Tetragonal HfTiRuCu from first principles

This crystal was derived from ZrTiRuCu (P4mm; itself made from CuZr by substitution) by replacing Zr by Hf.

PBEsol: plane-wave DFT (GPAW), gave the structure
PET-MAD-S 1.6: machine-learned potential, relaxed for itself
PBE: plane-wave DFT (Quantum ESPRESSO), relaxed for itself

Computing times, on virtual CPUs of a shared server
Method | k-points | One run
PBEsol (GPAW) | 12×12×6 | 99 s on 2 CPUs
PBE (Quantum ESPRESSO) | 12×12×6 | not given
r2SCAN (VASP) | 12×12×6 | not given
PET-MAD-S 1.6 | n/a | 1 s on 1 CPU
One run is the wall time to compute the 4-atom cell from scratch, at fixed geometry with those k-points, plus any analysis of its bands, orbitals and charges, which differs between methods.

The density of states is a broadened average over interpolated bands, and can be 20% or more from the value at the Fermi level itself. The Fermi velocity is from interpolated bands, which at times puts it 10 to 20% too low. A review of the runs doubts the density of states, as the average over energy may be far from the value at the Fermi level itself, and can even change the other way.

data_HfTiRuCu
_symmetry_space_group_name_H-M 'P4mm'
_symmetry_Int_Tables_number 99
_cell_length_a 3.112
_cell_length_b 3.112
_cell_length_c 6.322
_cell_angle_alpha 90
_cell_angle_beta 90
_cell_angle_gamma 90
loop_
_atom_site_label
_atom_site_fract_x
_atom_site_fract_y
_atom_site_fract_z
Ti1 0.5 0.5 0.2501
Cu1 0 0 0.4781
Hf1 0.5 0.5 0.7527
Ru1 0 0 0.0191

At 0 K, PET-MAD-S 1.6 finds no imaginary vibration in a supercell of 16 atoms.

Property | PBEsol | PET-MAD-S 1.6 | PBE
Formation energy (eV/atom) | −0.393 | −0.447 | n/a
Volume per atom (Å³) | 15.31 | 15.70 | 15.85
Bulk modulus (GPa) | n/a | 140 | n/a
Density of states at E_F (states/eV per atom) | 0.84 | n/a | 0.86
Mean Fermi velocity (10⁵ m/s) | 3.0 | n/a | 2.9

It has no band gap in PBEsol.